Relaxed structures: MgHg2SSe2

Films of MgHg2SSe2 with (010) faces were cut to different thicknesses. Each has the bulk's composition, and bare surfaces. Indices refer to the conventional cell of the ordered crystal (Cmc21). The in-plane lattice was held at the bulk's, and all atoms relaxed.

MgHg2SSe2 (Cmc21), relaxed in r2SCAN+D3(BJ)-ATM:
{"group": "Cmc2_1", "cell": {"a": 12.703, "b": 7.311, "c": 6.918}, "sites": [["Hg", "8b", 0.1616, 0.3234, 0.5217], ["Mg", "4a", 0, 0.153, 0.0009], ["S", "4a", 0, 0.1495, 0.6486], ["Se", "8b", 0.1592, 0.3286, 0.1352]]}

The (010) surface of MgHg2SSe2 (Cmc21), 3.6 Å film, relaxed in HSE06:
12
Lattice="6.9417 0 0 0 12.7565 0 0 0 14.4384" pbc="T T F"
Se 1.104 4.269 6.232
Se 1.104 8.488 6.232
S 1.188 0 6.568
Mg 6.859 6.378 6.979
Hg 6.894 2.097 7.094
Hg 6.894 10.659 7.094
Hg 3.423 4.281 7.345
Hg 3.423 8.476 7.345
Mg 3.388 0 7.459
S 4.659 6.378 7.87
Se 4.575 2.109 8.207
Se 4.575 10.647 8.207

The (010) surface of MgHg2SSe2 (Cmc21), 3.6 Å film, relaxed in PBEsol:
12
Lattice="6.9098 0 0 0 12.6644 0 0 0 14.4384" pbc="T T F"
Se 1.107 4.234 6.214
Se 1.107 8.43 6.214
S 1.173 0 6.519
Mg 6.827 6.332 7.005
Hg 6.859 2.079 7.088
Hg 6.859 10.585 7.088
Mg 3.372 0 7.434
Hg 3.404 4.253 7.35
Hg 3.404 8.411 7.35
S 4.628 6.332 7.92
Se 4.562 2.098 8.225
Se 4.562 10.566 8.225

The (010) surface of MgHg2SSe2 (Cmc21), 3.6 Å film, relaxed in r2SCAN:
12
Lattice="6.9448 0 0 0 12.7588 0 0 0 14.4384" pbc="T T F"
Se 1.1 4.272 6.22
Se 1.1 8.487 6.22
S 1.196 0 6.551
Mg 6.866 6.379 6.983
Hg 6.895 2.096 7.1
Hg 6.895 10.663 7.1
Hg 3.423 4.284 7.339
Hg 3.423 8.475 7.339
Mg 3.393 0 7.455
S 4.668 6.379 7.887
Se 4.573 2.108 8.218
Se 4.573 10.651 8.218

The (010) surface of MgHg2SSe2 (Cmc21), 3.6 Å film, relaxed in r2SCAN+D3(BJ)-ATM:
12
Lattice="6.9183 0 0 0 12.7031 0 0 0 14.4384" pbc="T T F"
Se 1.098 4.251 6.198
Se 1.098 8.452 6.198
S 1.196 0 6.54
Mg 6.841 6.352 6.974
Hg 6.864 2.087 7.102
Hg 6.864 10.616 7.102
Hg 3.405 4.265 7.337
Hg 3.405 8.438 7.337
Mg 3.382 0 7.464
S 4.655 6.352 7.899
Se 4.557 2.101 8.241
Se 4.557 10.602 8.241

The (010) surface of MgHg2SSe2 (Cmc21), 7.3 Å film, relaxed in HSE06:
24
Lattice="6.9417 0 0 0 12.7565 0 0 0 18.0877" pbc="T T F"
S 1.148 0 6.299
Se 0.983 4.424 6.298
Se 0.983 8.333 6.298
Hg 0.204 2.122 7.197
Hg 0.204 10.635 7.197
Mg 3.286 0 7.309
Hg 3.309 4.226 7.293
Hg 3.309 8.53 7.293
Mg 0.125 6.378 7.771
Se 4.575 2.076 8.003
S 4.561 6.378 8.024
Se 4.575 10.681 8.003
Se 1.104 2.076 10.085
S 1.09 6.378 10.063
Se 1.104 10.681 10.085
Mg 3.595 6.378 10.317
Mg 6.757 0 10.779
Hg 6.78 4.226 10.795
Hg 6.78 8.53 10.795
Hg 3.675 2.122 10.891
Hg 3.675 10.635 10.891
S 4.618 0 11.788
Se 4.454 4.424 11.79
Se 4.454 8.333 11.79

The (010) surface of MgHg2SSe2 (Cmc21), 7.3 Å film, relaxed in PBEsol:
24
Lattice="6.9098 0 0 0 12.6644 0 0 0 18.0877" pbc="T T F"
S 1.049 0 6.349
Se 0.944 4.342 6.314
Se 0.944 8.322 6.314
Mg 3.206 0 7.32
Hg 3.263 4.269 7.312
Hg 3.263 8.396 7.312
Hg 0.337 2.098 7.488
Hg 0.337 10.566 7.488
Mg 0.156 6.332 7.75
Se 4.536 2.081 7.937
Se 4.536 10.583 7.937
S 4.563 6.332 8.042
S 1.108 6.332 10.046
Se 1.081 2.081 10.151
Se 1.081 10.583 10.151
Mg 3.611 6.332 10.337
Hg 3.792 2.098 10.599
Hg 3.792 10.566 10.599
Mg 6.661 0 10.768
Hg 6.718 4.269 10.776
Hg 6.718 8.396 10.776
S 4.504 0 11.739
Se 4.399 4.342 11.774
Se 4.399 8.322 11.774

The (010) surface of MgHg2SSe2 (Cmc21), 7.3 Å film, relaxed in r2SCAN:
24
Lattice="6.9448 0 0 0 12.7588 0 0 0 18.0877" pbc="T T F"
S 1.161 0 6.286
Se 0.978 4.439 6.29
Se 0.978 8.32 6.29
Hg 0.215 2.126 7.185
Hg 0.215 10.632 7.185
Mg 3.283 0 7.34
Hg 3.292 4.211 7.322
Hg 3.292 8.547 7.322
Mg 0.115 6.379 7.779
Se 4.588 2.07 8.024
S 4.567 6.379 8.033
Se 4.588 10.689 8.024
Se 1.115 2.07 10.064
S 1.095 6.379 10.054
Se 1.115 10.689 10.064
Mg 3.588 6.379 10.309
Mg 6.755 0 10.748
Hg 6.764 4.211 10.766
Hg 6.764 8.547 10.766
Hg 3.688 2.126 10.903
Hg 3.688 10.632 10.903
S 4.633 0 11.802
Se 4.45 4.439 11.797
Se 4.45 8.32 11.797

The (010) surface of MgHg2SSe2 (Cmc21), 7.3 Å film, relaxed in r2SCAN+D3(BJ)-ATM:
24
Lattice="6.9183 0 0 0 12.7031 0 0 0 18.0877" pbc="T T F"
S 1.155 0 6.279
Se 0.973 4.419 6.284
Se 0.973 8.284 6.284
Hg 0.218 2.116 7.201
Hg 0.218 10.587 7.201
Hg 3.275 4.198 7.332
Hg 3.275 8.505 7.332
Mg 3.263 0 7.353
Mg 0.12 6.352 7.773
Se 4.57 2.061 8.037
S 4.556 6.352 8.045
Se 4.57 10.643 8.037
S 1.097 6.352 10.043
Se 1.111 2.061 10.051
Se 1.111 10.643 10.051
Mg 3.579 6.352 10.314
Mg 6.722 0 10.735
Hg 6.734 4.198 10.756
Hg 6.734 8.505 10.756
Hg 3.678 2.116 10.886
Hg 3.678 10.587 10.886
S 4.614 0 11.809
Se 4.432 4.419 11.803
Se 4.432 8.284 11.803

The (010) surface of MgHg2SSe2 (Cmc21), 10.9 Å film, relaxed in r2SCAN+D3(BJ)-ATM:
36
Lattice="6.9183 0 0 0 12.7031 0 0 0 21.737" pbc="T T F"
S 1.05 0 6.29
Se 0.873 4.406 6.352
Se 0.873 8.297 6.352
Mg 3.213 0 7.219
Hg 3.218 4.28 7.296
Hg 3.218 8.423 7.296
Hg 0.314 2.1 7.424
Hg 0.314 10.603 7.424
Se 4.509 2.075 7.869
Mg 0.089 6.352 7.857
Se 4.509 10.628 7.869
S 4.53 6.352 8.054
Se 1.011 2.024 10.126
S 1.126 6.352 10.089
Se 1.011 10.679 10.126
Mg 3.576 6.352 10.32
Hg 3.659 2.098 10.474
Hg 3.659 10.605 10.474
Hg 0.2 4.254 11.263
Hg 0.2 8.449 11.263
Mg 0.117 0 11.417
S 4.585 0 11.648
Se 4.47 4.328 11.611
Se 4.47 8.375 11.611
S 1.071 0 13.683
Mg 3.548 0 13.88
Se 1.05 4.277 13.868
Se 1.05 8.426 13.868
Hg 3.773 4.251 14.313
Hg 3.773 8.452 14.313
Hg 6.677 2.071 14.441
Hg 6.677 10.632 14.441
Mg 6.672 6.352 14.518
Se 4.332 1.946 15.385
S 4.509 6.352 15.447
Se 4.332 10.758 15.385
